Computed properties of RhCo3Ni (Imm2)

RhCo3Ni was built from RhCo4 (Immm; itself made from Co by substitution) by replacing 25% of the Co by Ni in an ordered pattern.

How was it computed?
VASP relaxed the cell in PBEsol, with PBE PAW potentials (Co, Ni, Rh_pv), a 450 eV cutoff, Gaussian smearing of 0.1 eV. That geometry also served for r2SCAN+rVV10 (VASP). A copy was also relaxed with the machine-learned potential MACE-MPA-0.

Computing times, on virtual CPUs of a shared server
Method | k-points | One run
PBEsol (VASP) | 14×14×14 | 2.9 min on 8 CPUs
r2SCAN+rVV10 (VASP) | 14×14×14 | 18 min on 12 CPUs
MACE-MPA-0 | n/a | under 1 s on 1 CPU
One run is the wall time to compute the 5-atom cell from scratch, at fixed geometry with those k-points, plus any analysis of its bands, orbitals and charges, which differs between methods.

The density of states is a broadened average over interpolated bands, and can be 20% or more from the value at the Fermi level itself. The spins were started parallel, and another order may lie lower.

Where are the atoms?
The crystal is orthorhombic (Imm2). Its primitive cell in JSON:
{"lattice_angstrom": [[-2.5287, 0.0, 0.0], [0.0, 3.5018, 0.0], [1.2644, -1.7509, -6.2933]], "species": ["Ni", "Co", "Co", "Co", "Rh"], "fractional": [[0.394, 0.394, 0.7879], [0.7953, 0.7953, 0.5907], [0.2032, 0.2032, 0.4065], [0.6063, 0.6063, 0.2125], [0.0012, 0.0012, 0.0024]]}

What does the calculation predict?
Formation energy (eV/atom): PBEsol gives 0.049, MACE-MPA-0 gives 0.038
Spin moment per atom (μB): PBEsol gives 1.25, r2SCAN+rVV10 gives 1.42
Volume per atom (Å³): PBEsol gives 11.15, MACE-MPA-0 gives 11.78
Bulk modulus (GPa): MACE-MPA-0 gives 207
Density of states within 0.4 eV of E_F (states/eV per atom): PBEsol gives 1.28, r2SCAN+rVV10 gives 0.93

It has no band gap in PBEsol, and the states at the Fermi level are mainly Co d and Rh d.

What is known of its stability?
At 0 K, MACE-MPA-0 finds no imaginary vibration in a supercell of 80 atoms. In PBEsol it is unstable against its elements.